Relaxed structures: HfGe5N8

One point defect at a time was put into HfGe5N8: N vacancy (next to 3 Ge and 1 Hf); N vacancy (next to 4 Ge); H interstitial. The perfect cell has 28 atoms. Its lattice was held, and the atoms relaxed.

HfGe5N8 (R-3m), relaxed in r2SCAN+SOC:
{"group": "R-3m", "cell": {"a": 5.933, "c": 14.548}, "sites": [["Ge", "6c", 0, 0, 0.3799], ["Ge", "9d", 0, 0.5, 0.5], ["Hf", "3a", 0, 0, 0], ["N", "6c", 0, 0, 0.2409], ["N", "18h", 0.009, 0.5045, 0.7566]]}

A neutral N vacancy (next to 3 Ge and 1 Hf) in HfGe5N8 (R-3m), 28-atom cell, relaxed in r2SCAN:
27
Lattice="-2.9672 -5.1393 0 2.9672 -5.1393 0 -2.9672 -1.7131 9.7016" pbc="T T T"
Hf -2.891 -5.183 0.028
Ge 0.019 -6.864 0.69
N 0.04 -8.624 1.291
N -1.486 -5.994 1.311
N 1.555 -6.001 1.291
N 0.023 -3.439 1.339
Ge -1.435 -9.45 2.398
Ge -2.931 -6.888 2.463
Ge -1.435 -4.296 2.463
N -2.9 -5.178 3.429
N -1.466 -7.778 3.551
N 0.068 -5.12 3.551
N -1.33 -2.658 3.614
Ge 0.064 -6.889 4.183
Hf -2.788 -8.669 4.96
Ge -3.088 -5.07 5.458
N -3.002 -6.889 6.126
N -1.469 -4.235 6.126
N -0.046 -6.826 6.155
Ge -1.566 -2.522 7.164
Ge -1.616 -7.627 7.359
Ge -0.138 -5.066 7.359
N -4.55 -5.95 8.323
N -3.057 -3.363 8.323
N -3.059 -8.513 8.426
N -1.478 -5.999 8.415
Ge -3.021 -5.108 9.023

A neutral N vacancy (next to 3 Ge and 1 Hf) in HfGe5N8 (R-3m), 28-atom cell, relaxed in PBEsol:
27
Lattice="-2.9717 -5.1472 0 2.9717 -5.1472 0 -2.9717 -1.7157 9.6968" pbc="T T T"
Hf -2.886 -5.196 0.033
Ge 0.024 -6.877 0.685
N 0.043 -8.64 1.283
N -1.484 -6.006 1.309
N 1.561 -6.012 1.283
N 0.024 -3.445 1.342
Ge -1.438 -9.464 2.397
Ge -2.937 -6.899 2.464
Ge -1.437 -4.302 2.464
N -2.908 -5.184 3.43
N -1.471 -7.792 3.554
N 0.069 -5.125 3.554
N -1.329 -2.664 3.621
Ge 0.062 -6.898 4.183
Hf -2.797 -8.679 4.963
Ge -3.11 -5.067 5.459
N -3.007 -6.896 6.112
N -1.475 -4.242 6.112
N -0.05 -6.834 6.156
Ge -1.564 -2.528 7.162
Ge -1.614 -7.633 7.351
Ge -0.139 -5.08 7.351
N -4.559 -5.96 8.318
N -3.062 -3.367 8.318
N -3.061 -8.527 8.412
N -1.478 -6.01 8.418
Ge -3.027 -5.115 9.021

A neutral N vacancy (next to 3 Ge and 1 Hf) in HfGe5N8 (R-3m), 28-atom cell, relaxed in r2SCAN+SOC:
27
Lattice="-2.9667 -5.1384 0 2.9667 -5.1384 0 -2.9667 -1.7128 9.6987" pbc="T T T"
Hf -2.89 -5.182 0.028
Ge 0.019 -6.862 0.689
N 0.04 -8.623 1.289
N -1.487 -5.993 1.31
N 1.555 -6 1.289
N 0.023 -3.439 1.339
Ge -1.435 -9.448 2.398
Ge -2.931 -6.886 2.462
Ge -1.435 -4.295 2.462
N -2.9 -5.177 3.429
N -1.466 -7.776 3.551
N 0.068 -5.119 3.551
N -1.33 -2.658 3.612
Ge 0.063 -6.888 4.182
Hf -2.789 -8.667 4.958
Ge -3.087 -5.069 5.456
N -3.001 -6.888 6.124
N -1.468 -4.234 6.124
N -0.046 -6.825 6.153
Ge -1.565 -2.522 7.162
Ge -1.616 -7.626 7.356
Ge -0.137 -5.065 7.356
N -4.549 -5.949 8.321
N -3.056 -3.362 8.321
N -3.058 -8.511 8.424
N -1.477 -5.999 8.413
Ge -3.02 -5.108 9.02

A neutral N vacancy (next to 4 Ge) in HfGe5N8 (R-3m), 28-atom cell, relaxed in r2SCAN:
27
Lattice="-2.9672 -5.1393 0 2.9672 -5.1393 0 -2.9672 -1.7131 9.7016" pbc="T T T"
Ge 0 -6.852 0.662
N 0 -8.618 1.312
N -1.529 -5.97 1.312
N 1.529 -5.97 1.312
Ge -1.456 -9.438 2.489
Ge -2.967 -6.82 2.489
Ge -1.511 -4.299 2.489
N -1.533 -7.738 3.526
N -2.967 -5.139 3.536
N 0 -5.082 3.526
N -1.434 -2.598 3.526
Ge 0 -6.852 4.193
Hf -2.967 -8.566 4.91
Ge -2.967 -5.139 5.572
N -1.52 -9.401 6.138
N -2.967 -6.894 6.138
N -1.448 -4.262 6.138
N 0 -6.852 6.15
Ge -1.468 -7.7 7.279
Ge 0 -5.157 7.279
Ge -1.499 -2.561 7.279
N -2.967 -8.566 8.345
N -4.507 -6.028 8.332
N -1.427 -6.028 8.332
N -2.967 -3.361 8.332
Ge -2.967 -5.139 9.082
Hf 0 -6.852 9.649

A neutral N vacancy (next to 4 Ge) in HfGe5N8 (R-3m), 28-atom cell, relaxed in PBEsol:
27
Lattice="-2.9717 -5.1472 0 2.9717 -5.1472 0 -2.9717 -1.7157 9.6968" pbc="T T T"
Ge 0 -6.863 0.656
N 0 -8.63 1.302
N -1.531 -5.979 1.302
N 1.531 -5.979 1.302
Ge -1.457 -9.453 2.483
Ge -2.972 -6.829 2.483
Ge -1.515 -4.306 2.483
N -1.541 -7.753 3.52
N -2.972 -5.147 3.533
N 0 -5.083 3.52
N -1.431 -2.605 3.52
Ge 0 -6.863 4.183
Hf -2.972 -8.579 4.917
Ge -2.972 -5.147 5.561
N -1.521 -9.416 6.13
N -2.972 -6.903 6.13
N -1.451 -4.269 6.13
N 0 -6.863 6.16
Ge -1.471 -7.712 7.279
Ge 0 -5.164 7.279
Ge -1.501 -2.565 7.279
N -2.972 -8.579 8.337
N -4.508 -6.034 8.342
N -1.435 -6.034 8.342
N -2.972 -3.373 8.342
Ge -2.972 -5.147 9.095
Hf 0 -6.863 9.649

A neutral N vacancy (next to 4 Ge) in HfGe5N8 (R-3m), 28-atom cell, relaxed in r2SCAN+SOC:
27
Lattice="-2.9667 -5.1384 0 2.9667 -5.1384 0 -2.9667 -1.7128 9.6987" pbc="T T T"
Ge 0 -6.851 0.661
N 0 -8.616 1.311
N -1.529 -5.969 1.311
N 1.529 -5.969 1.311
Ge -1.456 -9.436 2.488
Ge -2.967 -6.819 2.488
Ge -1.511 -4.298 2.488
N -1.533 -7.736 3.525
N -2.967 -5.138 3.535
N 0 -5.081 3.525
N -1.434 -2.598 3.525
Ge 0 -6.851 4.192
Hf -2.967 -8.564 4.908
Ge -2.967 -5.138 5.57
N -1.52 -9.399 6.136
N -2.967 -6.893 6.136
N 0 -6.851 6.149
N -1.447 -4.261 6.136
Ge -1.468 -7.699 7.276
Ge 0 -5.156 7.276
Ge -1.499 -2.56 7.276
N -2.967 -8.564 8.343
N -4.507 -6.027 8.331
N -1.427 -6.027 8.331
N -2.967 -3.36 8.331
Ge -2.967 -5.138 9.079
Hf 0 -6.851 9.647

A neutral H interstitial in HfGe5N8 (R-3m), 28-atom cell, relaxed in r2SCAN:
29
Lattice="-2.9672 -5.1393 0 2.9672 -5.1393 0 -2.9672 -1.7131 9.7016" pbc="T T T"
Hf 0.012 -0.042 0.006
Ge 0.01 -6.765 0.62
N -0.055 -8.526 1.258
N 1.524 -5.918 1.345
N -1.474 -5.877 1.37
N -0.009 -3.363 1.405
Ge -1.473 -9.357 2.417
Ge -1.623 -3.989 2.35
Ge -2.894 -6.757 2.499
H -0.376 -5.613 2.763
N -2.933 -5.054 3.507
N -1.501 -7.723 3.589
N 0.049 -5.228 3.619
N -1.411 -2.561 3.587
Ge 0.032 -6.963 4.371
Hf 0.019 -3.489 4.868
Ge -2.942 -5.146 5.54
N -2.955 -6.927 6.146
N -1.503 -9.415 6.181
N -1.427 -4.267 6.191
N 0.02 -6.875 6.269
Ge -2.948 -10.277 7.328
Ge -4.424 -7.713 7.3
Ge -1.477 -7.711 7.294
N -2.949 -8.551 8.368
N -4.473 -6.021 8.424
N -1.427 -6.023 8.417
N -2.951 -3.394 8.428
Ge -2.951 -5.146 9.054

A neutral H interstitial in HfGe5N8 (R-3m), 28-atom cell, relaxed in PBEsol:
29
Lattice="-2.9717 -5.1472 0 2.9717 -5.1472 0 -2.9717 -1.7157 9.6968" pbc="T T T"
Hf 0.022 -0.05 0.009
Ge 0.015 -6.779 0.617
N -0.057 -8.543 1.253
N 1.53 -5.926 1.343
N -1.468 -5.882 1.374
N -0.01 -3.364 1.404
Ge -1.479 -9.369 2.413
Ge -1.626 -3.994 2.359
Ge -2.903 -6.765 2.503
H -0.391 -5.634 2.727
N -2.942 -5.057 3.508
N -1.507 -7.733 3.592
N 0.032 -5.23 3.605
N -1.41 -2.556 3.594
Ge 0.029 -6.969 4.37
Hf 0.022 -3.508 4.863
Ge -2.946 -5.156 5.538
N -2.958 -6.943 6.137
N -1.504 -9.428 6.177
N -1.428 -4.273 6.186
N 0.02 -6.881 6.27
Ge -2.951 -10.292 7.33
Ge -4.429 -7.723 7.293
Ge -1.479 -7.72 7.291
N -2.952 -8.563 8.363
N -4.478 -6.03 8.426
N -1.423 -6.034 8.423
N -2.954 -3.399 8.428
Ge -2.952 -5.155 9.056

A neutral H interstitial in HfGe5N8 (R-3m), 28-atom cell, relaxed in r2SCAN+SOC:
29
Lattice="-2.9667 -5.1384 0 2.9667 -5.1384 0 -2.9667 -1.7128 9.6987" pbc="T T T"
Hf 0.011 -0.042 0.006
Ge 0.01 -6.764 0.62
N -0.055 -8.525 1.257
N 1.524 -5.917 1.344
N -1.474 -5.875 1.37
N -0.009 -3.362 1.404
Ge -1.623 -3.989 2.349
Ge -1.473 -9.356 2.416
Ge -2.894 -6.756 2.498
H -0.375 -5.611 2.762
N -2.933 -5.054 3.507
N -1.501 -7.722 3.589
N 0.05 -5.227 3.619
N -1.41 -2.561 3.586
Ge 0.032 -6.962 4.37
Hf 0.018 -3.488 4.867
Ge -2.942 -5.145 5.538
N -2.954 -6.925 6.144
N -1.503 -9.413 6.179
N -1.426 -4.267 6.189
N 0.02 -6.874 6.267
Ge -2.947 -10.275 7.326
Ge -4.423 -7.711 7.298
Ge -1.477 -7.71 7.292
N -2.948 -8.549 8.365
N -4.472 -6.02 8.422
N -1.426 -6.022 8.415
N -2.95 -3.393 8.427
Ge -2.95 -5.146 9.052
